Relaxed structures from a DFT study of As on Al's site in AlP (F-43m); neutral

They can include metastable forms, forms that only their symmetry keeps from distorting, and reference structures, such as a clean host or a free molecule. Many lattices were held, and may come from another functional.

A supercell with the defect (31 Al, 1 As and 32 P atoms), relaxed in r2SCAN:
64
Lattice="0 10.945 0 -10.945 0 0 0 0 10.945" pbc="T T T"
Al -2.755 2.753 0.007
Al -5.473 5.471 0
Al 0 5.47 0
Al -8.19 8.188 0.007
Al -5.473 10.943 0
As 0 10.943 0
P -9.5 1.443 1.445
P -4.107 1.367 1.37
P -6.833 4.11 1.37
P -1.37 4.104 1.37
P -9.576 6.836 1.37
P -4.112 6.831 1.37
P -1.445 9.498 1.445
P -6.839 9.574 1.37
Al -5.474 2.736 2.738
Al -8.208 5.469 2.738
Al -2.738 5.472 2.738
Al -5.472 8.205 2.738
Al -2.755 0.004 2.755
Al -0.007 2.753 2.755
Al -10.939 8.188 2.755
Al -8.19 10.937 2.755
P -6.833 1.368 4.113
P -1.37 1.367 4.107
P -9.575 4.11 4.113
P -4.105 4.102 4.105
P -6.841 6.839 4.105
P -1.37 6.831 4.112
P -9.576 9.574 4.107
P -4.112 9.573 4.112
Al -8.208 2.736 5.472
Al -2.738 2.736 5.474
Al -5.473 5.47 5.473
Al 0 5.471 5.473
Al -8.208 8.205 5.474
Al -2.738 8.205 5.472
Al -5.473 10.943 5.473
Al 0 10.943 5.473
P -9.576 1.367 6.839
P -4.113 1.368 6.833
P -6.841 4.102 6.841
P -1.37 4.11 6.833
P -9.575 6.831 6.833
P -4.105 6.839 6.841
P -6.833 9.573 6.833
P -1.37 9.574 6.839
Al -8.19 0.004 8.19
Al -5.472 2.736 8.208
Al -10.939 2.753 8.19
Al -8.208 5.472 8.208
Al -2.738 5.469 8.208
Al -5.474 8.205 8.208
Al -0.007 8.188 8.19
Al -2.755 10.937 8.19
P -1.445 1.443 9.5
P -9.501 9.498 9.501
P -6.839 1.367 9.576
P -9.576 4.104 9.576
P -4.113 4.11 9.575
P -6.833 6.831 9.575
P -1.37 6.836 9.576
P -4.107 9.574 9.576
Al -8.19 2.753 10.939
Al -2.755 8.188 10.939

A supercell with the defect (107 Al, 1 As and 108 P atoms), relaxed in r2SCAN:
216
Lattice="0 16.4175 0 -16.4175 0 0 0 0 16.4175" pbc="T T T"
Al -10.943 0 0
Al -5.474 0 0
As 0 0 0
Al -8.209 2.737 0
Al -2.758 2.758 0.006
Al -10.936 5.482 -0.001
Al -5.481 5.482 0
Al 0 5.475 0
Al -13.68 8.209 0
Al -8.209 8.209 0
Al -2.737 8.209 0
Al -10.936 10.936 0
Al -5.481 10.936 -0.001
Al 0 10.943 0
Al -13.659 13.659 0.006
Al -8.209 13.68 0
P -14.969 1.449 1.449
P -9.577 1.368 1.368
P -4.108 1.37 1.37
P -12.299 4.118 1.369
P -6.842 4.106 1.369
P -1.37 4.107 1.37
P -15.049 6.841 1.368
P -9.573 6.845 1.37
P -4.106 6.842 1.369
P -12.311 9.575 1.369
P -6.845 9.573 1.37
P -1.368 9.577 1.368
P -15.048 12.31 1.37
P -9.575 12.311 1.369
P -4.118 12.299 1.369
P -12.31 15.048 1.37
P -6.841 15.049 1.368
P -1.449 14.969 1.449
Al -8.209 0 2.737
Al -10.943 2.738 2.737
Al -5.476 2.738 2.738
Al -13.68 5.475 2.737
Al -8.209 5.474 2.738
Al -2.738 5.476 2.738
Al -10.944 8.209 2.738
Al -5.473 8.209 2.738
Al 0 8.209 2.737
Al -13.679 10.942 2.738
Al -8.209 10.944 2.738
Al -2.737 10.943 2.737
Al -10.942 13.679 2.738
Al -5.475 13.68 2.737
Al -2.758 0.006 2.758
Al -0.006 2.758 2.758
Al -16.412 13.659 2.758
Al -13.659 16.412 2.758
P -12.299 1.369 4.118
P -6.842 1.369 4.106
P -1.37 1.37 4.108
P -15.048 4.118 4.118
P -9.576 4.106 4.106
P -4.105 4.105 4.105
P -12.312 6.841 4.106
P -6.841 6.841 4.106
P -1.369 6.842 4.106
P -15.049 9.575 4.106
P -9.577 9.577 4.106
P -4.106 9.576 4.106
P -12.313 12.313 4.105
P -6.842 12.312 4.106
P -1.369 12.299 4.118
P -15.048 15.048 4.108
P -9.575 15.049 4.106
P -4.118 15.048 4.118
Al -10.936 0 5.481
Al -5.481 0.001 5.481
Al 0 0 5.474
Al -13.68 2.738 5.475
Al -8.209 2.738 5.473
Al -2.738 2.738 5.476
Al -10.944 5.473 5.473
Al -5.473 5.473 5.473
Al 0 5.482 5.481
Al -13.68 8.209 5.473
Al -8.209 8.209 5.473
Al -2.738 8.209 5.473
Al -10.944 10.944 5.473
Al -5.473 10.945 5.473
Al 0.001 10.936 5.481
Al -13.679 13.679 5.476
Al -8.209 13.68 5.473
Al -2.737 13.68 5.475
P -15.049 1.368 6.841
P -9.573 1.37 6.845
P -4.106 1.369 6.842
P -12.312 4.106 6.842
P -6.841 4.106 6.841
P -1.369 4.106 6.842
P -15.047 6.845 6.845
P -9.577 6.841 6.841
P -4.106 6.841 6.841
P -12.312 9.577 6.841
P -6.841 9.577 6.841
P -1.37 9.573 6.845
P -15.049 12.311 6.842
P -9.577 12.312 6.841
P -4.106 12.312 6.842
P -12.311 15.049 6.842
P -6.845 15.047 6.845
P -1.368 15.049 6.841
Al -13.68 0 8.209
Al -8.209 0 8.209
Al -2.737 0 8.209
Al -10.944 2.738 8.209
Al -5.473 2.738 8.209
Al 0 2.737 8.209
Al -13.68 5.474 8.209
Al -8.209 5.473 8.209
Al -2.738 5.474 8.209
Al -10.944 8.209 8.209
Al -5.473 8.209 8.209
Al 0 8.209 8.209
Al -13.68 10.944 8.209
Al -8.209 10.944 8.209
Al -2.738 10.944 8.209
Al -10.944 13.68 8.209
Al -5.473 13.68 8.209
Al 0 13.68 8.209
P -12.311 1.369 9.575
P -6.845 1.37 9.573
P -1.368 1.368 9.577
P -15.049 4.106 9.575
P -9.577 4.106 9.577
P -4.106 4.106 9.576
P -12.312 6.841 9.577
P -6.841 6.841 9.577
P -1.37 6.845 9.573
P -15.047 9.573 9.573
P -9.577 9.577 9.577
P -4.106 9.577 9.577
P -12.312 12.312 9.576
P -6.841 12.312 9.577
P -1.369 12.311 9.575
P -15.049 15.049 9.577
P -9.573 15.047 9.573
P -4.106 15.049 9.575
Al -10.936 0.001 10.936
Al -5.481 0 10.936
Al 0 0 10.943
Al -13.679 2.738 10.942
Al -8.209 2.738 10.944
Al -2.737 2.738 10.943
Al -10.944 5.473 10.944
Al -5.473 5.473 10.944
Al 0.001 5.482 10.936
Al -13.68 8.209 10.944
Al -8.209 8.209 10.944
Al -2.738 8.209 10.944
Al -10.944 10.945 10.944
Al -5.473 10.944 10.944
Al 0 10.936 10.936
Al -13.68 13.68 10.943
Al -8.209 13.68 10.944
Al -2.738 13.679 10.942
P -15.048 1.37 12.31
P -9.575 1.369 12.312
P -4.118 1.369 12.299
P -12.313 4.105 12.313
P -6.842 4.106 12.312
P -1.369 4.118 12.299
P -15.049 6.842 12.312
P -9.577 6.841 12.312
P -4.106 6.841 12.312
P -12.312 9.576 12.312
P -6.841 9.577 12.312
P -1.369 9.575 12.312
P -15.048 12.299 12.299
P -9.576 12.312 12.312
P -4.105 12.313 12.313
P -12.299 15.048 12.299
P -6.842 15.049 12.312
P -1.37 15.048 12.31
Al -13.659 0.006 13.659
Al -8.209 0 13.68
Al -10.942 2.738 13.679
Al -5.475 2.738 13.68
Al -16.412 2.758 13.659
Al -13.679 5.476 13.679
Al -8.209 5.474 13.68
Al -2.737 5.475 13.68
Al -10.944 8.209 13.68
Al -5.473 8.209 13.68
Al 0 8.209 13.68
Al -13.68 10.943 13.68
Al -8.209 10.944 13.68
Al -2.738 10.942 13.679
Al -10.943 13.68 13.68
Al -5.476 13.679 13.679
Al -0.006 13.659 13.659
Al -2.758 16.412 13.659
P -12.31 1.37 15.048
P -6.841 1.368 15.049
P -1.449 1.449 14.969
P -15.048 4.107 15.048
P -9.575 4.106 15.049
P -4.118 4.118 15.048
P -12.311 6.842 15.049
P -6.845 6.845 15.047
P -1.368 6.841 15.049
P -15.049 9.577 15.049
P -9.573 9.573 15.047
P -4.106 9.575 15.049
P -12.299 12.299 15.048
P -6.842 12.311 15.049
P -1.37 12.31 15.048
P -14.969 14.969 14.969
P -9.577 15.049 15.049
P -4.108 15.048 15.048
Al -13.659 2.758 16.412
Al -2.758 13.659 16.412

A supercell with the defect (31 Al, 1 As and 32 P atoms), relaxed in HSE06 with r2SCAN's correction to the forces for the k-mesh:
64
Lattice="0 10.9393 0 -10.9393 0 0 0 0 10.9393" pbc="T T T"
Al -5.469 0.001 -0.001
As 0.001 0.001 -0.001
Al -2.752 2.753 0.006
Al -5.469 5.47 -0.001
Al 0.001 5.47 -0.001
Al -8.186 8.187 0.006
P -9.501 1.438 1.439
P -4.105 1.368 1.369
P -6.83 4.109 1.37
P -1.369 4.104 1.369
P -9.571 6.835 1.369
P -4.11 6.829 1.37
P -1.439 9.5 1.439
P -6.836 9.57 1.369
Al -5.471 2.736 2.735
Al -8.203 5.469 2.735
Al -2.735 5.472 2.735
Al -5.468 8.204 2.735
Al -2.752 0.007 2.752
Al -0.006 2.753 2.752
Al -10.933 8.187 2.752
Al -8.186 10.934 2.752
P -6.83 1.369 4.11
P -1.369 1.368 4.105
P -9.571 4.109 4.11
P -4.103 4.102 4.103
P -6.838 6.837 4.103
P -1.37 6.829 4.11
P -9.571 9.57 4.105
P -4.11 9.57 4.11
Al -5.469 0.001 5.469
Al 0.001 0.001 5.469
Al -8.203 2.736 5.468
Al -2.735 2.736 5.471
Al -5.469 5.47 5.469
Al 0.001 5.47 5.469
Al -8.203 8.204 5.471
Al -2.735 8.204 5.468
P -9.571 1.368 6.836
P -4.11 1.369 6.83
P -6.838 4.102 6.838
P -1.37 4.109 6.83
P -9.571 6.829 6.83
P -4.103 6.837 6.838
P -6.83 9.57 6.83
P -1.369 9.57 6.836
Al -8.186 0.007 8.186
Al -5.468 2.736 8.203
Al -10.933 2.753 8.186
Al -8.203 5.472 8.203
Al -2.735 5.469 8.203
Al -5.471 8.204 8.203
Al -0.006 8.187 8.186
Al -2.752 10.934 8.186
P -1.439 1.438 9.501
P -9.501 9.5 9.501
P -6.836 1.368 9.571
P -9.571 4.104 9.571
P -4.11 4.109 9.571
P -6.83 6.829 9.571
P -1.369 6.835 9.571
P -4.105 9.57 9.571
Al -8.186 2.753 10.933
Al -2.752 8.187 10.933

A supercell with the defect (31 Al, 1 As and 32 P atoms), relaxed in PBEsol with r2SCAN's correction to the forces for the k-mesh:
64
Lattice="0 10.9427 0 -10.9427 0 0 0 0 10.9427" pbc="T T T"
Al -5.471 0 0
As 0 0 0
Al -2.753 2.754 0.007
Al -5.471 5.472 0
Al 0 5.472 0
Al -8.189 8.19 0.007
P -9.505 1.437 1.438
P -4.107 1.369 1.369
P -6.833 4.11 1.37
P -1.369 4.106 1.369
P -9.574 6.836 1.369
P -4.111 6.832 1.37
P -1.438 9.504 1.438
P -6.837 9.573 1.369
Al -5.473 2.737 2.736
Al -8.205 5.47 2.736
Al -2.736 5.474 2.736
Al -5.469 8.206 2.736
Al -2.753 0.008 2.753
Al -0.007 2.754 2.753
Al -10.935 8.19 2.753
Al -8.189 10.936 2.753
P -6.833 1.369 4.111
P -1.369 1.369 4.107
P -9.573 4.11 4.111
P -4.104 4.103 4.104
P -6.84 6.839 4.104
P -1.37 6.832 4.111
P -9.574 9.573 4.107
P -4.111 9.572 4.111
Al -5.471 0 5.471
Al 0 0 5.471
Al -8.205 2.737 5.469
Al -2.736 2.737 5.473
Al -5.471 5.472 5.471
Al 0 5.472 5.471
Al -8.205 8.206 5.473
Al -2.736 8.206 5.469
P -9.574 1.369 6.837
P -4.111 1.369 6.833
P -6.84 4.103 6.84
P -1.37 4.11 6.833
P -9.573 6.832 6.833
P -4.104 6.839 6.84
P -6.833 9.572 6.833
P -1.369 9.573 6.837
Al -8.189 0.008 8.189
Al -5.469 2.737 8.205
Al -10.935 2.754 8.189
Al -8.205 5.474 8.205
Al -2.736 5.47 8.205
Al -5.473 8.206 8.205
Al -0.007 8.19 8.189
Al -2.753 10.936 8.189
P -1.438 1.437 9.505
P -9.505 9.504 9.505
P -6.837 1.369 9.574
P -9.574 4.106 9.574
P -4.111 4.11 9.573
P -6.833 6.832 9.573
P -1.369 6.836 9.574
P -4.107 9.573 9.574
Al -8.189 2.754 10.935
Al -2.753 8.19 10.935
